Relaxed structures: Sc4S3

Biaxial strain was applied to Sc4S3 in the (001) plane. Positive strain is tensile. The atoms and the rest of the lattice relaxed, so that the only stress is the imposed one.

Sc4S3 (Cmmm), relaxed in PBEsol (GPAW):
{"group": "Cmmm", "cell": {"a": 7.135, "b": 10.095, "c": 3.598}, "sites": [["S", "2c", 0, 0.5, 0.5], ["S", "4e", 0.25, 0.25, 0], ["Sc", "4g", 0.2492, 0.5, 0], ["Sc", "4j", 0, 0.2523, 0.5]]}

Sc4S3 (Cmmm), -1.5% biaxial strain in the (001) plane, relaxed in r2SCAN (VASP):
{"group": "Cmmm", "cell": {"a": 7.132, "b": 10.061, "c": 3.683}, "sites": [["S", "2c", 0, 0.5, 0.5], ["S", "4e", 0.25, 0.25, 0], ["Sc", "4g", 0.2493, 0, 0], ["Sc", "4j", 0, 0.2481, 0.5]]}

Sc4S3 (Cmmm), -1.5% biaxial strain in the (001) plane, relaxed in PBEsol (GPAW):
{"group": "Cmmm", "cell": {"a": 7.028, "b": 9.944, "c": 3.64}, "sites": [["S", "2c", 0, 0.5, 0.5], ["S", "4e", 0.25, 0.25, 0], ["Sc", "4g", 0.2488, 0.5, 0], ["Sc", "4j", 0, 0.25, 0.5]]}

Sc4S3 (Cmmm), -3% biaxial strain in the (001) plane, relaxed in r2SCAN (VASP):
{"group": "Cmmm", "cell": {"a": 7.023, "b": 9.908, "c": 3.727}, "sites": [["S", "2c", 0, 0.5, 0.5], ["S", "4e", 0.25, 0.25, 0], ["Sc", "4g", 0.2497, 0.5, 0], ["Sc", "4j", 0, 0.2461, 0.5]]}

Sc4S3 (Cmmm), -3% biaxial strain in the (001) plane, relaxed in PBEsol (GPAW):
{"group": "Cmmm", "cell": {"a": 6.921, "b": 9.793, "c": 3.684}, "sites": [["S", "2c", 0, 0.5, 0.5], ["S", "4e", 0.25, 0.25, 0], ["Sc", "4g", 0.2479, 0.5, 0], ["Sc", "4j", 0, 0.2478, 0.5]]}

Sc4S3 (Cmmm), -4.5% biaxial strain in the (001) plane, relaxed in r2SCAN (VASP):
{"group": "Cmmm", "cell": {"a": 6.914, "b": 9.755, "c": 3.771}, "sites": [["S", "2c", 0, 0.5, 0.5], ["S", "4e", 0.25, 0.25, 0], ["Sc", "4g", 0.2487, 0.5, 0], ["Sc", "4j", 0, 0.2438, 0.5]]}

Sc4S3 (Cmmm), -4.5% biaxial strain in the (001) plane, relaxed in PBEsol (GPAW):
{"group": "Cmmm", "cell": {"a": 6.814, "b": 9.641, "c": 3.728}, "sites": [["S", "2c", 0, 0.5, 0.5], ["S", "4e", 0.25, 0.25, 0], ["Sc", "4g", 0.2472, 0.5, 0], ["Sc", "4j", 0, 0.2454, 0.5]]}

Sc4S3 (Cmmm), -4.5% biaxial strain in the (001) plane, other dimensions held, relaxed in r2SCAN (VASP):
{"group": "Cmmm", "cell": {"a": 6.914, "b": 9.755, "c": 3.642}, "sites": [["S", "2c", 0, 0.5, 0.5], ["S", "4e", 0.25, 0.25, 0], ["Sc", "4g", 0.2472, 0, 0], ["Sc", "4j", 0, 0.2447, 0.5]]}

Sc4S3 (Cmmm), -4.5% biaxial strain in the (001) plane, other dimensions held, relaxed in PBEsol (GPAW):
{"group": "Cmmm", "cell": {"a": 6.814, "b": 9.641, "c": 3.598}, "sites": [["S", "2c", 0, 0.5, 0.5], ["S", "4e", 0.25, 0.25, 0], ["Sc", "4g", 0.2484, 0, 0], ["Sc", "4j", 0, 0.2463, 0.5]]}
